Relaxed structures: MgS3

In MgS3, every Mg atom was replaced by Ca, Ni or Zn. Each began in the structure of MgS3, and the atoms and the lattice relaxed within its symmetry.

MgS3 (Pmm2), unstable to distortion according to a learned potential, relaxed in PBEsol (GPAW) (doubtful: the k-mesh, or the interpolation on it, may be too coarse):
{"group": "Pmm2", "cell": {"a": 4.057, "b": 4.98, "c": 3.588}, "sites": [["Mg", "1b", 0, 0.5, 0.123], ["S", "1a", 0, 0, 0.328], ["S", "1c", 0.5, 0, 0.5775], ["S", "1d", 0.5, 0.5, 0.6382]]}

ZnS3 (P-4m2), unstable to distortion according to a learned potential, relaxed in PBEsol (GPAW):
{"group": "P-4m2", "cell": {"a": 4.405, "c": 3.568}, "sites": [["S", "1d", 0, 0, 0.5], ["S", "2g", 0, 0.5, 0.6715], ["Zn", "1b", 0.5, 0.5, 0]]}

ZnS3 (Pmm2), held on the lattice of MgS3, relaxed in PBEsol (GPAW) (doubtful: the k-mesh, or the interpolation on it, may be too coarse):
{"group": "Pmm2", "cell": {"a": 4.058, "b": 4.98, "c": 3.591}, "sites": [["S", "1a", 0, 0, 0.3337], ["S", "1c", 0.5, 0, 0.5899], ["S", "1d", 0.5, 0.5, 0.6786], ["Zn", "1b", 0, 0.5, 0.0644]]}
